Crystal record: Au2ClF3 (C2)

Au2ClF3 was built from AuF2 (P21/c) by replacing 25% of the F by Cl in an ordered pattern.

How was it computed?
We optimised the atoms and lattice with plane-wave r2SCAN+D3(BJ) in our DFT code, keeping the symmetry. We then ran the hybrid HSE06+D3(BJ) (VASP) and r2SCAN+SOC (our DFT code) on the result. For comparison we relaxed it with rVV10 (our DFT code).

Computing times, on virtual CPUs of a shared AMD EPYC server
Method | k-points | One run
r2SCAN+D3(BJ) (our DFT code) | 9×9×7 | 1.8 min on 1 CPU
r2SCAN+D3(BJ) (VASP) | 9×9×7 | not given
rVV10 (our DFT code) | 9×9×7 | 69 s on 1 CPU
r2SCAN+SOC (our DFT code) | 9×9×7 | 2.1 min on 2 CPUs
HSE06+D3(BJ) (VASP) | 5×5×4 | not given
One run is the wall time to compute the 6-atom cell from scratch, at fixed geometry with those k-points, plus any analysis of its bands, orbitals and charges, which differs between methods.

The density of states is a broadened average over interpolated bands, and can be 20% or more from the value at the Fermi level itself.

Where are the atoms?
Monoclinic, C2 (No. 5), with a = 6.089 Å, b = 6.385 Å, c = 5.352 Å, β = 97.0°
Cl 2a (0, 0.649, 0)
F 2b (0, 0.359, 1/2), 2b (0, 0.880, 1/2), 2a (0, 0.119, 0)
Au 4c (0.239, 0.246, 0.267)

What does the calculation predict?
Band gap (eV): r2SCAN+D3(BJ) gives 0.04, HSE06+D3(BJ) gives 0.27, rVV10 gives 0.00, r2SCAN+SOC gives 0.00
Formation energy (eV/atom): r2SCAN+D3(BJ) gives −0.783, rVV10 gives −0.793
Volume per atom (Å³): r2SCAN+D3(BJ) gives 17.21, rVV10 gives 17.83
Bulk modulus (GPa): rVV10 gives 37
Density of states at E_F (states/eV per atom): rVV10 gives 0.41, r2SCAN+SOC gives 0.23
Shear modulus (GPa): rVV10 gives 7
Highest phonon at Γ (cm⁻¹): rVV10 gives 440

What is known of its stability?
At 0 K, rVV10 finds no imaginary vibration at the zone centre.